Relaxed structures: LiFeP

One point defect at a time was put into LiFeP: Fe-on-Li antisite; P vacancy. The perfect cell has 24 atoms. Its lattice was held, and the atoms relaxed.

A neutral Fe-on-Li antisite in LiFeP (P4/nmm), 24-atom cell, spin-polarized, relaxed in PBE (VASP):
{"group": "I4mm", "cell": {"a": 7.382, "c": 11.72}, "sites": [["Fe", "2a", 0, 0, 0.1587], ["Fe", "8d", 0, 0.2492, 0.0023], ["Fe", "8d", 0, 0.2493, 0.5], ["Li", "2a", 0, 0, 0.674], ["Li", "4b", 0, 0.5, 0.174], ["Li", "8c", 0.2479, 0.2479, 0.3275], ["P", "2a", 0, 0, 0.3896], ["P", "2a", 0, 0, 0.8961], ["P", "4b", 0, 0.5, 0.3962], ["P", "8c", 0.2498, 0.2498, 0.1055]]}

A neutral P vacancy in LiFeP (P4/nmm), 24-atom cell, spin-polarized, relaxed in PBE (VASP):
{"group": "I4mm", "cell": {"a": 7.382, "c": 11.72}, "sites": [["Fe", "8d", 0, 0.2351, 0.4941], ["Fe", "8d", 0, 0.2521, 0.0023], ["Li", "2a", 0, 0, 0.1824], ["Li", "2a", 0, 0, 0.6729], ["Li", "4b", 0, 0.5, 0.1728], ["Li", "8c", 0.2388, 0.2388, 0.8255], ["P", "2a", 0, 0, 0.8991], ["P", "4b", 0, 0.5, 0.3944], ["P", "8c", 0.2494, 0.2494, 0.1069]]}
